Relaxed structures: TiZrNTe2

In a sheet of TiZrNTe2, one Zr atom in 7 was replaced by V, Sb or Hf. All runs used one cell of 35 atoms, in which the atoms and the in-plane lattice relaxed.

A sheet of TiZrNTe2, relaxed in PBEsol:
35
Lattice="-1.6807 8.7333 0 -6.7229 -5.8222 0 0 0 19.3954" pbc="T T F"
Te -6.723 -3.881 6.513
Te -5.042 -0.97 6.513
Te -1.681 -0.97 6.513
Te -6.723 1.941 6.513
Te -3.361 1.941 6.513
Te -5.042 4.852 6.513
Te -1.681 4.852 6.513
Ti -6.723 -1.941 8.516
Ti -3.361 -1.941 8.516
Ti -5.042 0.97 8.516
Ti -1.681 0.97 8.516
Ti -6.723 3.881 8.516
Ti -3.361 3.881 8.516
Ti -1.681 6.793 8.516
N -5.042 -2.911 9.5
N -6.723 0 9.5
N -3.361 0 9.5
N 0 0 9.5
N -5.042 2.911 9.5
N -1.681 2.911 9.5
N -3.361 5.822 9.5
Zr -6.723 -3.881 10.686
Zr -5.042 -0.97 10.686
Zr -1.681 -0.97 10.686
Zr -6.723 1.941 10.686
Zr -3.361 1.941 10.686
Zr -5.042 4.852 10.686
Zr -1.681 4.852 10.686
Te -6.723 -1.941 12.878
Te -3.361 -1.941 12.878
Te -5.042 0.97 12.878
Te -1.681 0.97 12.878
Te -6.723 3.881 12.878
Te -3.361 3.881 12.878
Te -1.681 6.793 12.878

V substituting for Zr in a sheet of TiZrNTe2, 1 in 7, relaxed in PBEsol:
35
Lattice="-1.6733 8.6947 0 -6.6932 -5.7965 0 0 0 19.3954" pbc="T T F"
Te -6.693 -3.864 6.51
Te -5.026 -0.969 6.527
Te -1.679 -0.962 6.528
Te -6.693 1.939 6.527
Te -3.341 1.928 6.527
Te -5.021 4.823 6.528
Te -1.667 4.833 6.528
Ti -3.349 -1.934 8.524
Ti -5.02 0.966 8.532
Ti -3.344 3.863 8.524
Ti -1.673 6.766 8.524
Ti -6.689 -1.985 8.55
Ti -1.629 0.996 8.55
Ti -6.741 3.887 8.55
N -6.694 -5.745 9.538
N -5.064 -2.924 9.538
N -6.692 -0.02 9.509
N -3.33 0.011 9.509
N -5.037 2.907 9.509
N -1.629 2.873 9.538
N -3.347 5.796 9.513
V -6.693 -3.864 10.542
Zr -5.014 -0.982 10.693
Zr -1.661 -0.951 10.693
Zr -6.71 1.935 10.693
Zr -3.336 1.945 10.693
Zr -5.039 4.833 10.693
Zr -1.666 4.813 10.693
Te -6.682 -2.031 12.769
Te -1.594 1.025 12.769
Te -6.784 3.904 12.769
Te -3.331 -1.928 12.89
Te -5.02 0.966 12.885
Te -3.358 3.876 12.89
Te -1.678 6.747 12.89

Sb substituting for Zr in a sheet of TiZrNTe2, 1 in 7, relaxed in PBEsol:
35
Lattice="-1.6783 8.7208 0 -6.7133 -5.8139 0 0 0 19.3954" pbc="T T F"
Te -1.628 -0.925 6.446
Te -1.665 4.779 6.446
Te -5.098 4.866 6.446
Te -6.713 -3.876 6.477
Te -5.05 -0.96 6.5
Te -6.698 1.946 6.5
Te -3.357 1.921 6.5
Ti -3.27 -1.862 8.444
Ti -3.465 3.913 8.444
Ti -1.656 6.67 8.444
Ti -5.035 0.969 8.523
Ti -6.702 -2.037 8.552
Ti -1.599 1.028 8.552
Ti -6.804 3.915 8.552
N -4.825 -2.77 9.297
N -1.902 3.021 9.297
N -1.665 8.47 9.297
N -6.713 -0.019 9.514
N -3.341 0.01 9.514
N -5.051 2.916 9.514
N -3.357 5.814 9.485
Zr -5.058 -1 10.684
Zr -1.645 -0.942 10.661
Zr -3.318 1.933 10.684
Zr -6.728 1.974 10.684
Zr -1.672 4.803 10.661
Zr -5.075 4.86 10.661
Sb -6.713 -3.876 10.964
Te -3.45 -1.973 12.911
Te -3.279 3.813 12.911
Te -1.662 6.882 12.911
Te -5.035 0.969 12.951
Te -6.793 -1.624 13.072
Te -1.91 0.743 13.072
Te -6.401 3.788 13.072

Hf substituting for Zr in a sheet of TiZrNTe2, 1 in 7, relaxed in PBEsol:
35
Lattice="-1.6806 8.7326 0 -6.7224 -5.8218 0 0 0 19.3954" pbc="T T F"
Te -6.722 -3.881 6.512
Te -5.041 -0.971 6.513
Te -1.684 -0.974 6.518
Te -6.723 1.94 6.513
Te -3.361 1.941 6.513
Te -5.037 4.85 6.518
Te -1.682 4.856 6.518
Ti -6.724 -1.933 8.512
Ti -3.367 -1.944 8.521
Ti -5.042 0.97 8.516
Ti -1.686 0.966 8.512
Ti -6.715 3.879 8.512
Ti -3.355 3.878 8.521
Ti -1.681 6.799 8.521
N -6.723 -5.793 9.516
N -5.066 -2.926 9.516
N -6.721 0.002 9.499
N -3.363 0 9.499
N -5.04 2.909 9.499
N -1.656 2.897 9.516
N -3.361 5.822 9.503
Hf -6.722 -3.881 10.672
Zr -5.041 -0.971 10.686
Zr -1.682 -0.97 10.687
Zr -6.723 1.94 10.686
Zr -3.361 1.941 10.686
Zr -5.041 4.85 10.687
Zr -1.68 4.853 10.687
Te -6.723 -1.955 12.863
Te -3.358 -1.938 12.876
Te -5.042 0.97 12.873
Te -1.668 0.977 12.863
Te -6.735 3.888 12.863
Te -3.365 3.882 12.876
Te -1.68 6.788 12.876
